Relaxed structures: Sr2GaAl7

In Sr2GaAl7, every Ga atom was replaced by Si, Zn or Ge. Each began in the structure of Sr2GaAl7, and the atoms and the lattice relaxed within its symmetry.

Sr2GaAl7 (P-4m2), relaxed in LDA (GPAW):
{"group": "P-4m2", "cell": {"a": 4.382, "c": 10.992}, "sites": [["Al", "1b", 0.5, 0.5, 0], ["Al", "1c", 0.5, 0.5, 0.5], ["Al", "1d", 0, 0, 0.5], ["Al", "2g", 0, 0.5, 0.635], ["Al", "2g", 0, 0.5, 0.8685], ["Ga", "1a", 0, 0, 0], ["Sr", "2g", 0, 0.5, 0.2471]]}

Sr2GaAl7 (P-4m2), relaxed in mBEEF (VASP):
{"group": "P-4m2", "cell": {"a": 4.457, "c": 11.103}, "sites": [["Al", "1b", 0.5, 0.5, 0], ["Al", "1c", 0.5, 0.5, 0.5], ["Al", "1d", 0, 0, 0.5], ["Al", "2g", 0, 0.5, 0.6338], ["Al", "2g", 0, 0.5, 0.8694], ["Ga", "1a", 0, 0, 0], ["Sr", "2g", 0, 0.5, 0.247]]}

Sr2SiAl7 (P-4m2), relaxed in LDA (GPAW):
{"group": "P-4m2", "cell": {"a": 4.404, "c": 10.811}, "sites": [["Al", "1b", 0.5, 0.5, 0], ["Al", "1c", 0.5, 0.5, 0.5], ["Al", "1d", 0, 0, 0.5], ["Al", "2g", 0, 0.5, 0.6361], ["Al", "2g", 0, 0.5, 0.8739], ["Si", "1a", 0, 0, 0], ["Sr", "2g", 0, 0.5, 0.2441]]}

Sr2SiAl7 (P-4m2), relaxed in mBEEF (VASP):
{"group": "P-4m2", "cell": {"a": 4.482, "c": 10.897}, "sites": [["Al", "1b", 0.5, 0.5, 0], ["Al", "1c", 0.5, 0.5, 0.5], ["Al", "1d", 0, 0, 0.5], ["Al", "2g", 0, 0.5, 0.635], ["Al", "2g", 0, 0.5, 0.8754], ["Si", "1a", 0, 0, 0], ["Sr", "2g", 0, 0.5, 0.2442]]}

Sr2ZnAl7 (P-4m2), relaxed in LDA (GPAW):
{"group": "P-4m2", "cell": {"a": 4.321, "c": 11.117}, "sites": [["Al", "1b", 0.5, 0.5, 0], ["Al", "1c", 0.5, 0.5, 0.5], ["Al", "1d", 0, 0, 0.5], ["Al", "2g", 0, 0.5, 0.6381], ["Al", "2g", 0, 0.5, 0.8693], ["Sr", "2g", 0, 0.5, 0.2466], ["Zn", "1a", 0, 0, 0]]}

Sr2ZnAl7 (P-4m2), relaxed in r2SCAN (our DFT code):
{"group": "P-4m2", "cell": {"a": 4.402, "c": 11.268}, "sites": [["Al", "1b", 0.5, 0.5, 0], ["Al", "1c", 0.5, 0.5, 0.5], ["Al", "1d", 0, 0, 0.5], ["Al", "2g", 0, 0.5, 0.6366], ["Al", "2g", 0, 0.5, 0.8692], ["Sr", "2g", 0, 0.5, 0.247], ["Zn", "1a", 0, 0, 0]]}

Sr2ZnAl7 (P-4m2), relaxed in mBEEF (VASP):
{"group": "P-4m2", "cell": {"a": 4.414, "c": 11.249}, "sites": [["Al", "1b", 0.5, 0.5, 0], ["Al", "1c", 0.5, 0.5, 0.5], ["Al", "1d", 0, 0, 0.5], ["Al", "2g", 0, 0.5, 0.6355], ["Al", "2g", 0, 0.5, 0.8686], ["Sr", "2g", 0, 0.5, 0.2474], ["Zn", "1a", 0, 0, 0]]}

Sr2GeAl7 (P-4m2), relaxed in LDA (GPAW):
{"group": "P-4m2", "cell": {"a": 4.439, "c": 10.805}, "sites": [["Al", "1b", 0.5, 0.5, 0], ["Al", "1c", 0.5, 0.5, 0.5], ["Al", "1d", 0, 0, 0.5], ["Al", "2g", 0, 0.5, 0.6344], ["Al", "2g", 0, 0.5, 0.8718], ["Ge", "1a", 0, 0, 0], ["Sr", "2g", 0, 0.5, 0.247]]}

Sr2GeAl7 (P-4m2), relaxed in r2SCAN (our DFT code):
{"group": "P-4m2", "cell": {"a": 4.514, "c": 10.94}, "sites": [["Al", "1b", 0.5, 0.5, 0], ["Al", "1c", 0.5, 0.5, 0.5], ["Al", "1d", 0, 0, 0.5], ["Al", "2g", 0, 0.5, 0.6338], ["Al", "2g", 0, 0.5, 0.8727], ["Ge", "1a", 0, 0, 0], ["Sr", "2g", 0, 0.5, 0.2471]]}

Sr2GeAl7 (P-4m2), relaxed in mBEEF (VASP):
{"group": "P-4m2", "cell": {"a": 4.515, "c": 10.914}, "sites": [["Al", "1b", 0.5, 0.5, 0], ["Al", "1c", 0.5, 0.5, 0.5], ["Al", "1d", 0, 0, 0.5], ["Al", "2g", 0, 0.5, 0.6332], ["Al", "2g", 0, 0.5, 0.8726], ["Ge", "1a", 0, 0, 0], ["Sr", "2g", 0, 0.5, 0.2475]]}
